Relaxed structures: Li2InAlSe4

One point defect at a time was put into Li2InAlSe4: Al-on-Li antisite; In-on-Al antisite; In vacancy. The perfect cell has 40 atoms. Its lattice was held, and the atoms relaxed.

A neutral Al-on-Li antisite in Li2InAlSe4 (I-42m), 40-atom cell, relaxed in r2SCAN:
{"group": "I-4", "cell": {"a": 12.723, "c": 12.079}, "sites": [["Al", "2b", 0, 0, 0.5], ["Al", "2c", 0, 0.5, 0.25], ["Al", "8g", 0.0919, 0.2025, 0.7466], ["In", "2d", 0, 0.5, 0.75], ["In", "8g", 0.1054, 0.2059, 0.2515], ["Li", "2a", 0, 0, 0], ["Li", "8g", 0.0949, 0.7019, 0.9996], ["Li", "8g", 0.1064, 0.697, 0.5082], ["Se", "8g", 0.041, 0.8487, 0.8711], ["Se", "8g", 0.0487, 0.3644, 0.1248], ["Se", "8g", 0.0525, 0.3415, 0.6228], ["Se", "8g", 0.0624, 0.8578, 0.3856], ["Se", "8g", 0.2314, 0.2364, 0.8718]]}

A neutral Al-on-Li antisite in Li2InAlSe4 (I-42m), 40-atom cell, relaxed in PBEsol:
{"group": "I-4", "cell": {"a": 12.646, "c": 12.027}, "sites": [["Al", "2b", 0, 0, 0.5], ["Al", "2c", 0, 0.5, 0.25], ["Al", "8g", 0.0919, 0.2021, 0.7462], ["In", "2d", 0, 0.5, 0.75], ["In", "8g", 0.1062, 0.2062, 0.2515], ["Li", "2a", 0, 0, 0], ["Li", "8g", 0.0941, 0.7017, 0.9992], ["Li", "8g", 0.1067, 0.6977, 0.5089], ["Se", "8g", 0.0416, 0.8491, 0.8721], ["Se", "8g", 0.0495, 0.3642, 0.1236], ["Se", "8g", 0.0527, 0.3412, 0.6211], ["Se", "8g", 0.061, 0.8557, 0.3851], ["Se", "8g", 0.2317, 0.2356, 0.8733]]}

A neutral In-on-Al antisite in Li2InAlSe4 (I-42m), 40-atom cell, relaxed in r2SCAN:
{"group": "I-4", "cell": {"a": 12.723, "c": 12.079}, "sites": [["Al", "8g", 0.1027, 0.2014, 0.7494], ["In", "2c", 0, 0.5, 0.25], ["In", "2d", 0, 0.5, 0.75], ["In", "8g", 0.0991, 0.1946, 0.2476], ["Li", "2a", 0, 0, 0], ["Li", "2b", 0, 0, 0.5], ["Li", "8g", 0.0999, 0.703, 0.5026], ["Li", "8g", 0.1027, 0.7024, 0.9984], ["Se", "8g", 0.0355, 0.8462, 0.8742], ["Se", "8g", 0.0502, 0.3486, 0.1168], ["Se", "8g", 0.054, 0.3409, 0.6263], ["Se", "8g", 0.0601, 0.8535, 0.3735], ["Se", "8g", 0.2436, 0.2481, 0.8714]]}

A neutral In-on-Al antisite in Li2InAlSe4 (I-42m), 40-atom cell, relaxed in PBEsol:
{"group": "I-4", "cell": {"a": 12.646, "c": 12.027}, "sites": [["Al", "8g", 0.1028, 0.7017, 0.9995], ["In", "2a", 0, 0, 0], ["In", "2b", 0, 0, 0.5], ["In", "8g", 0.099, 0.6943, 0.4972], ["Li", "2c", 0, 0.5, 0.25], ["Li", "2d", 0, 0.5, 0.75], ["Li", "8g", 0.0995, 0.203, 0.7523], ["Li", "8g", 0.1032, 0.2024, 0.2487], ["Se", "8g", 0.0354, 0.346, 0.1258], ["Se", "8g", 0.0501, 0.8485, 0.3656], ["Se", "8g", 0.0539, 0.8413, 0.8749], ["Se", "8g", 0.0599, 0.3536, 0.6245], ["Se", "8g", 0.244, 0.7487, 0.1226]]}

A neutral In vacancy in Li2InAlSe4 (I-42m), 40-atom cell, spin-polarized, relaxed in r2SCAN:
39
Lattice="-8.5348 -2.8449 6.0395 2.8449 -8.5348 6.0395 -2.8449 8.5348 6.0395" pbc="T T T"
Li -2.672 -0.125 2.864
Li 0.019 -2.924 2.962
Se -4.37 -1.353 4.441
Se -1.333 1.322 4.497
Se -1.205 -4.46 4.607
Se 1.968 -6.96 5.291
Al -5.828 0.06 5.781
In -2.849 -2.876 5.956
In -2.892 2.797 5.991
Al 0.174 -5.586 6.257
Se -7.612 -1.199 6.885
Se -4.076 6.953 7.306
Se -4.519 1.259 7.422
Se -4.412 -4.312 7.482
Se -1.356 -1.327 7.465
Se -1.247 -7.027 7.581
Se 1.338 -4.092 7.698
Li -3.018 -0.142 8.83
Li -2.82 -5.608 8.912
Li -8.555 0.069 9.02
Li -5.685 2.842 9.072
Li -5.618 -2.919 9.176
Li -0.094 -2.706 9.223
Se -4.21 -7.008 10.406
Se -7.232 -4.176 10.567
Se -1.567 -4.237 10.55
Se -4.14 -1.452 10.621
Se -7.211 1.522 10.635
Se -10.139 4.145 10.936
In -5.656 -5.608 12.09
Al -8.535 -2.814 12.051
Al -2.758 -2.84 12.096
In -5.674 0.041 12.135
Al -8.653 2.783 12.127
Se -4.159 -4.112 13.602
Se -7.18 -1.553 13.58
Se -9.866 1.311 13.624
Li -8.499 -0.095 15.206
Li -5.853 -2.985 15.254

A neutral In vacancy in Li2InAlSe4 (I-42m), 40-atom cell, spin-polarized, relaxed in PBEsol:
39
Lattice="-8.4833 -2.8278 6.0135 2.8278 -8.4833 6.0135 -2.8278 8.4833 6.0135" pbc="T T T"
Li -2.624 -0.173 2.826
Li -0.002 -2.91 2.936
Se -4.346 -1.363 4.393
Se -1.329 1.305 4.45
Se -1.203 -4.434 4.581
Se 1.966 -6.937 5.284
Al -5.79 0.058 5.746
In -2.84 -2.863 5.936
In -2.875 2.775 5.955
Al 0.183 -5.544 6.238
Se -7.56 -1.187 6.879
Se -3.957 6.936 7.193
Se -1.344 -1.328 7.446
Se -4.497 1.259 7.395
Se -4.396 -4.283 7.472
Se -1.222 -7.002 7.571
Se 1.347 -4.048 7.685
Li -2.989 -0.119 8.789
Li -2.804 -5.586 8.854
Li -8.493 0.072 8.983
Li -5.656 2.831 9.033
Li -5.611 -2.864 9.12
Li -0.077 -2.671 9.205
Se -4.195 -6.968 10.336
Se -7.189 -4.161 10.499
Se -1.555 -4.224 10.471
Se -4.115 -1.433 10.559
Se -7.183 1.53 10.588
Se -10.17 4.162 10.99
In -5.607 -5.564 12.033
Al -8.482 -2.8 11.993
Al -2.717 -2.813 12.029
In -5.642 0.051 12.083
Al -8.632 2.77 12.094
Se -7.129 -1.55 13.535
Se -4.123 -4.064 13.553
Se -9.815 1.275 13.592
Li -5.851 -3.006 15.208
Li -8.457 -0.126 15.159
